Relaxed structures: Pd3Ni3In14

In Pd3Ni3In14, one Ni atom in 6 was replaced by Co or Pt. All runs used one cell of 40 atoms, in which the atoms and the lattice relaxed.

Pd3Ni3In14 (R3m), relaxed in r2SCAN:
{"group": "R3m", "cell": {"a": 13.219, "c": 8.085}, "sites": [["In", "3a", 0, 0, 0.3277], ["In", "3a", 0, 0, 0.6806], ["In", "9b", 0.1083, 0.2167, 0.9008], ["In", "9b", 0.2138, 0.1069, 0.1162], ["In", "18c", 0.0858, 0.4138, 0.1548], ["Ni", "9b", 0.1, 0.55, 0.9026], ["Pd", "9b", 0.2158, 0.4315, 0.4347]]}

Pd3Ni3In14 (R3m), relaxed in PBEsol:
{"group": "R3m", "cell": {"a": 13.128, "c": 8.032}, "sites": [["In", "3a", 0, 0, 0.3265], ["In", "3a", 0, 0, 0.6789], ["In", "9b", 0.1084, 0.2169, 0.9003], ["In", "9b", 0.2142, 0.1071, 0.1157], ["In", "18c", 0.0857, 0.4141, 0.156], ["Ni", "9b", 0.1001, 0.5501, 0.9023], ["Pd", "9b", 0.2158, 0.4316, 0.4345]]}

Pd3Ni3In14 (R3m), relaxed in r2SCAN+rVV10:
{"group": "R3m", "cell": {"a": 13.149, "c": 8.044}, "sites": [["In", "3a", 0, 0, 0.3275], ["In", "3a", 0, 0, 0.6802], ["In", "9b", 0.1084, 0.2168, 0.9007], ["In", "9b", 0.2138, 0.1069, 0.1161], ["In", "18c", 0.0858, 0.4138, 0.155], ["Ni", "9b", 0.1001, 0.5501, 0.9025], ["Pd", "9b", 0.2158, 0.4316, 0.4348]]}

Pd3Ni3In14 (R3m), relaxed in HSE06:
{"group": "R3m", "cell": {"a": 13.228, "c": 8.084}, "sites": [["In", "3a", 0, 0, 0.3265], ["In", "3a", 0, 0, 0.6797], ["In", "9b", 0.1083, 0.2166, 0.9005], ["In", "9b", 0.214, 0.107, 0.1159], ["In", "18c", 0.0856, 0.4141, 0.1558], ["Ni", "9b", 0.1, 0.55, 0.9021], ["Pd", "9b", 0.2158, 0.4315, 0.4345]]}

Co substituting for Ni in Pd3Ni3In14 (R3m), 1 in 6, relaxed in r2SCAN:
40
Lattice="0.0013 7.6273 5.3951 6.6048 3.8148 -5.3951 -6.6009 3.811 -5.3929" pbc="T T T"
In -0.007 7.632 -8.201
In -1.695 4.788 -6.643
In 1.739 4.778 -6.641
In 3.338 7.547 -6.641
In -3.298 7.565 -6.645
In -1.595 10.516 -6.645
In 1.612 10.516 -6.643
In 0.016 7.619 -5.342
Ni 0.002 4.958 -4.607
In -4.469 5.059 -4.602
In 4.46 5.053 -4.619
Ni -2.303 8.958 -4.598
Ni 2.313 8.961 -4.607
In -0.01 12.783 -4.602
In 1.602 2.897 -3.95
In 4.898 8.606 -3.95
In -1.589 2.867 -3.935
In -4.9 8.606 -3.949
In -3.296 11.382 -3.949
In 3.328 11.385 -3.935
In -2.118 6.392 -3.632
In 2.13 6.398 -3.625
In 0.012 10.08 -3.632
In 0.01 5.151 -1.893
In -2.144 8.866 -1.886
In 2.15 8.858 -1.893
In -4.497 10.225 -0.951
In -0.026 2.443 -0.948
In 4.477 10.244 -0.948
Pd -2.325 6.282 -0.821
Pd 2.336 6.279 -0.812
Pd 0.004 10.315 -0.821
In 0.009 7.623 -0.106
Pd 0 2.691 1.881
Pd -4.296 10.108 1.857
Pd 4.276 10.097 1.881
In -0.031 7.646 2.751
Ni -0.001 4.952 3.485
Co -2.325 8.97 3.477
Ni 2.317 8.966 3.485

Co substituting for Ni in Pd3Ni3In14 (R3m), 1 in 6, relaxed in PBEsol:
40
Lattice="0.0016 7.5756 5.3584 6.5599 3.7892 -5.3584 -6.5576 3.786 -5.3578" pbc="T T T"
In -0.007 7.581 -8.137
In 1.722 4.746 -6.607
In -1.682 4.756 -6.608
In -3.278 7.519 -6.611
In 3.312 7.5 -6.607
In -1.589 10.444 -6.611
In 1.602 10.443 -6.608
In 0.013 7.569 -5.301
Ni 0.001 4.926 -4.575
In -4.435 5.026 -4.566
In 4.427 5.02 -4.581
Ni -2.288 8.898 -4.568
Ni 2.296 8.9 -4.575
In -0.009 12.693 -4.566
In -1.583 2.846 -3.917
In 1.593 2.873 -3.934
In -4.872 8.547 -3.933
In 4.87 8.548 -3.934
In -3.277 11.31 -3.933
In 3.305 11.313 -3.917
In -2.106 6.35 -3.605
In 2.115 6.356 -3.6
In 0.01 10.013 -3.605
In 0.008 5.112 -1.876
In -2.134 8.808 -1.87
In 2.138 8.802 -1.876
In -0.024 2.427 -0.936
In -4.465 10.154 -0.94
In 4.448 10.172 -0.936
Pd -2.31 6.24 -0.814
Pd 2.319 6.238 -0.807
Pd 0.003 10.246 -0.814
In 0.006 7.573 -0.097
Pd -4.265 10.039 1.847
Pd 0 2.672 1.87
Pd 4.247 10.028 1.87
In -0.027 7.592 2.739
Ni -0.001 4.923 3.463
Co -2.303 8.906 3.458
Ni 2.298 8.904 3.463

Co substituting for Ni in Pd3Ni3In14 (R3m), 1 in 6, relaxed in r2SCAN+rVV10:
40
Lattice="0.001 7.5871 5.367 6.5701 3.7945 -5.367 -6.5664 3.7911 -5.3649" pbc="T T T"
In -0.007 7.592 -8.155
In -1.687 4.763 -6.61
In 1.728 4.754 -6.608
In -3.281 7.525 -6.612
In 3.318 7.508 -6.608
In -1.586 10.461 -6.612
In 1.603 10.461 -6.61
In 0.015 7.579 -5.312
Ni 0.002 4.934 -4.583
In -4.445 5.032 -4.577
In 4.436 5.026 -4.593
Ni -2.29 8.91 -4.574
Ni 2.299 8.913 -4.583
In -0.009 12.715 -4.577
In -1.581 2.854 -3.916
In 1.593 2.882 -3.931
In -4.874 8.561 -3.93
In 4.872 8.561 -3.931
In -3.28 11.322 -3.93
In 3.309 11.324 -3.916
In -2.108 6.358 -3.613
In 2.119 6.364 -3.607
In 0.011 10.028 -3.613
In 0.009 5.123 -1.882
In -2.133 8.819 -1.876
In 2.139 8.812 -1.882
In -0.025 2.431 -0.942
In -4.472 10.17 -0.945
In 4.454 10.188 -0.942
Pd -2.312 6.249 -0.818
Pd 2.323 6.246 -0.809
Pd 0.003 10.26 -0.818
In 0.008 7.583 -0.103
Pd -4.273 10.054 1.848
Pd 0 2.676 1.87
Pd 4.253 10.043 1.87
In -0.029 7.605 2.74
Ni -0.001 4.929 3.467
Co -2.31 8.921 3.46
Ni 2.302 8.918 3.467

Co substituting for Ni in Pd3Ni3In14 (R3m), 1 in 6, relaxed in HSE06:
40
Lattice="0.0014 7.6271 5.3949 6.6046 3.8148 -5.3949 -6.6014 3.8113 -5.3935" pbc="T T T"
In -0.011 7.635 -8.198
In -1.687 4.786 -6.652
In 1.743 4.774 -6.651
In 3.343 7.546 -6.651
In -3.299 7.572 -6.655
In -1.6 10.513 -6.655
In 1.618 10.51 -6.652
In 0.018 7.617 -5.335
Ni 0.002 4.959 -4.603
In -4.472 5.063 -4.603
In 4.457 5.055 -4.623
Ni -2.302 8.957 -4.593
Ni 2.313 8.961 -4.603
In -0.015 12.783 -4.603
In 1.606 2.894 -3.96
In -4.907 8.604 -3.959
In 4.903 8.604 -3.96
In -3.299 11.39 -3.959
In -1.594 2.857 -3.938
In 3.335 11.394 -3.938
In -2.116 6.39 -3.627
In 2.13 6.398 -3.619
In 0.014 10.079 -3.627
In 0.012 5.149 -1.888
In -2.145 8.867 -1.88
In 2.152 8.857 -1.888
In -4.504 10.228 -0.952
In -0.034 2.44 -0.947
In 4.476 10.252 -0.947
Pd -2.325 6.281 -0.818
Pd 2.337 6.279 -0.808
Pd 0.004 10.315 -0.818
In 0.01 7.622 -0.101
Pd -0.001 2.691 1.884
Pd -4.302 10.112 1.854
Pd 4.275 10.097 1.884
In -0.039 7.65 2.758
Ni -0.001 4.952 3.488
Co -2.32 8.967 3.483
Ni 2.317 8.967 3.488

Pt substituting for Ni in Pd3Ni3In14 (R3m), 1 in 6, relaxed in r2SCAN:
40
Lattice="0.0025 7.6454 5.4011 6.6199 3.8249 -5.4011 -6.64 3.8336 -5.4195" pbc="T T T"
In -0.017 7.657 -8.219
In -1.727 4.815 -6.675
In 1.628 4.837 -6.683
In -3.325 7.597 -6.673
In 3.247 7.642 -6.683
In -1.619 10.551 -6.673
In 1.589 10.558 -6.675
In -0.015 7.656 -5.359
Ni -0.014 4.983 -4.62
In -4.48 5.074 -4.609
Ni -2.333 8.994 -4.629
Ni 2.3 8.991 -4.62
In -0.012 12.812 -4.609
In 4.476 5.063 -4.519
In 1.596 2.9 -3.964
In -1.639 2.956 -4.018
In -4.922 8.638 -3.975
In 4.909 8.638 -3.964
In -3.319 11.414 -3.975
In 3.243 11.412 -4.018
In -2.137 6.428 -3.652
In 2.115 6.426 -3.652
In -0.013 10.107 -3.652
In -0.007 5.169 -1.908
In -2.158 8.893 -1.911
In 2.142 8.891 -1.908
In -4.499 10.245 -0.954
In 0.063 2.482 -0.916
In 4.504 10.174 -0.916
Pd -2.338 6.307 -0.836
Pd 2.335 6.298 -0.824
Pd -0.009 10.341 -0.836
In -0.005 7.65 -0.117
Pd -4.325 10.144 1.843
Pd 0.008 2.702 1.888
Pd 4.287 10.112 1.888
In 0.058 7.613 2.74
Ni 0.009 4.961 3.49
Pt -2.282 8.965 3.512
Ni 2.33 8.982 3.49

Pt substituting for Ni in Pd3Ni3In14 (R3m), 1 in 6, relaxed in PBEsol:
40
Lattice="0.0018 7.5948 5.366 6.5764 3.799 -5.366 -6.5942 3.8072 -5.382" pbc="T T T"
In -0.015 7.605 -8.155
In -1.708 4.779 -6.64
In 1.616 4.8 -6.645
In -3.301 7.551 -6.638
In 3.229 7.595 -6.645
In -1.611 10.477 -6.638
In 1.585 10.483 -6.64
In -0.015 7.604 -5.32
In -4.444 5.042 -4.571
Ni -0.013 4.95 -4.586
Ni -2.316 8.933 -4.596
Ni 2.285 8.93 -4.586
In -0.01 12.721 -4.571
In 4.44 5.032 -4.483
In -1.629 2.932 -3.998
In -4.893 8.578 -3.957
In -3.297 11.342 -3.957
In 3.225 11.338 -3.998
In 1.59 2.877 -3.947
In 4.881 8.578 -3.947
In -2.122 6.386 -3.624
In 2.099 6.384 -3.623
In -0.013 10.039 -3.624
In -0.007 5.13 -1.89
In -2.147 8.836 -1.892
In 2.132 8.835 -1.89
In 0.063 2.466 -0.905
In 4.474 10.106 -0.905
In -4.467 10.175 -0.94
Pd -2.321 6.265 -0.827
Pd 2.319 6.257 -0.818
Pd -0.008 10.272 -0.827
In -0.005 7.599 -0.105
Pd -4.295 10.075 1.836
Pd 0.008 2.684 1.878
Pd 4.258 10.045 1.878
In 0.059 7.562 2.728
Ni 0.009 4.929 3.469
Pt -2.269 8.906 3.49
Ni 2.315 8.921 3.469

Pt substituting for Ni in Pd3Ni3In14 (R3m), 1 in 6, relaxed in r2SCAN+rVV10:
40
Lattice="0.0023 7.6054 5.3742 6.5853 3.8047 -5.3742 -6.6059 3.8139 -5.3929" pbc="T T T"
In -0.018 7.617 -8.177
In 1.617 4.813 -6.652
In 3.228 7.603 -6.652
In -1.718 4.789 -6.643
In -3.309 7.557 -6.642
In -1.612 10.497 -6.642
In 1.581 10.503 -6.643
In -0.016 7.616 -5.333
In -4.455 5.049 -4.586
Ni -0.014 4.959 -4.596
Ni -2.319 8.946 -4.606
Ni 2.286 8.943 -4.596
In -0.012 12.744 -4.586
In 4.45 5.037 -4.494
In -1.631 2.942 -4
In -4.896 8.593 -3.957
In -3.302 11.354 -3.957
In 3.225 11.352 -4
In 1.588 2.885 -3.946
In 4.883 8.593 -3.946
In -2.126 6.395 -3.633
In 2.102 6.393 -3.634
In -0.013 10.054 -3.633
In -0.007 5.141 -1.898
In -2.148 8.847 -1.901
In 2.132 8.846 -1.898
In 0.064 2.469 -0.91
In 4.481 10.12 -0.91
In -4.476 10.191 -0.948
Pd -2.325 6.275 -0.832
Pd 2.322 6.266 -0.822
Pd -0.009 10.286 -0.832
In -0.006 7.61 -0.113
Pd -4.303 10.091 1.833
Pd 0.009 2.687 1.879
Pd 4.265 10.059 1.879
In 0.06 7.572 2.728
Ni 0.009 4.937 3.473
Pt -2.27 8.917 3.494
Ni 2.317 8.934 3.473

Pt substituting for Ni in Pd3Ni3In14 (R3m), 1 in 6, relaxed in HSE06:
40
Lattice="0.0029 7.651 5.4025 6.6246 3.828 -5.4025 -6.64 3.8336 -5.4174" pbc="T T T"
In -0.014 7.661 -8.216
In -1.719 4.813 -6.683
In 1.633 4.831 -6.684
In -3.321 7.604 -6.68
In 3.26 7.649 -6.684
In -1.619 10.553 -6.68
In 1.599 10.561 -6.683
In -0.011 7.659 -5.354
Ni -0.012 4.985 -4.617
In -4.48 5.077 -4.605
Ni -2.33 8.998 -4.624
Ni 2.304 8.997 -4.617
In -0.009 12.82 -4.605
In 4.475 5.069 -4.522
In -1.634 2.949 -4.02
In 1.603 2.898 -3.972
In -4.927 8.638 -3.98
In 4.919 8.641 -3.972
In -3.317 11.427 -3.98
In 3.256 11.42 -4.02
In -2.134 6.431 -3.648
In 2.115 6.431 -3.646
In -0.009 10.112 -3.648
In -0.004 5.172 -1.903
In -2.158 8.899 -1.904
In 2.147 8.896 -1.903
In 0.057 2.481 -0.915
In 4.507 10.189 -0.915
In -4.503 10.252 -0.948
Pd -2.338 6.311 -0.832
Pd 2.34 6.302 -0.82
Pd -0.007 10.348 -0.832
In -0.002 7.654 -0.113
Pd -4.324 10.149 1.849
Pd 0.008 2.703 1.891
Pd 4.29 10.121 1.891
In 0.052 7.623 2.745
Ni 0.009 4.966 3.494
Pt -2.29 8.975 3.511
Ni 2.331 8.989 3.494
